Relaxed structures: C3Si2

Biaxial strain was applied to C3Si2 in the (0001) plane. Positive strain is tensile. The atoms and the rest of the lattice relaxed, so that the only stress is the imposed one.

C3Si2 (R3m), +0.5% biaxial strain in the (0001) plane, relaxed in PBEsol:
{"group": "R3m", "cell": {"a": 3.006, "c": 37.481}, "sites": [["C", "3a", 0, 0, 0.0053], ["C", "3a", 0, 0, 0.1981], ["C", "3a", 0, 0, 0.2389], ["C", "3a", 0, 0, 0.4066], ["C", "3a", 0, 0, 0.4493], ["C", "3a", 0, 0, 0.8506], ["Si", "3a", 0, 0, 0.0556], ["Si", "3a", 0, 0, 0.5907], ["Si", "3a", 0, 0, 0.6545], ["Si", "3a", 0, 0, 0.8004]]}

C3Si2 (R3m), +1% biaxial strain in the (0001) plane, relaxed in PBEsol:
{"group": "R3m", "cell": {"a": 3.021, "c": 37.44}, "sites": [["C", "3a", 0, 0, 0.0052], ["C", "3a", 0, 0, 0.1981], ["C", "3a", 0, 0, 0.239], ["C", "3a", 0, 0, 0.4066], ["C", "3a", 0, 0, 0.4493], ["C", "3a", 0, 0, 0.8506], ["Si", "3a", 0, 0, 0.0556], ["Si", "3a", 0, 0, 0.5907], ["Si", "3a", 0, 0, 0.6545], ["Si", "3a", 0, 0, 0.8004]]}

C3Si2 (R3m), +1.5% biaxial strain in the (0001) plane, relaxed in PBEsol:
{"group": "R3m", "cell": {"a": 3.036, "c": 37.399}, "sites": [["C", "3a", 0, 0, 0.1494], ["C", "3a", 0, 0, 0.5506], ["C", "3a", 0, 0, 0.5935], ["C", "3a", 0, 0, 0.7609], ["C", "3a", 0, 0, 0.8018], ["C", "3a", 0, 0, 0.9949], ["Si", "3a", 0, 0, 0.1996], ["Si", "3a", 0, 0, 0.3455], ["Si", "3a", 0, 0, 0.4093], ["Si", "3a", 0, 0, 0.9444]]}

C3Si2 (R3m), +1.5% biaxial strain in the (0001) plane, other dimensions held, relaxed in PBEsol:
{"group": "R3m", "cell": {"a": 3.036, "c": 37.523}, "sites": [["C", "3a", 0, 0, 0.1494], ["C", "3a", 0, 0, 0.5506], ["C", "3a", 0, 0, 0.5935], ["C", "3a", 0, 0, 0.761], ["C", "3a", 0, 0, 0.8018], ["C", "3a", 0, 0, 0.9948], ["Si", "3a", 0, 0, 0.1996], ["Si", "3a", 0, 0, 0.3455], ["Si", "3a", 0, 0, 0.4093], ["Si", "3a", 0, 0, 0.9444]]}
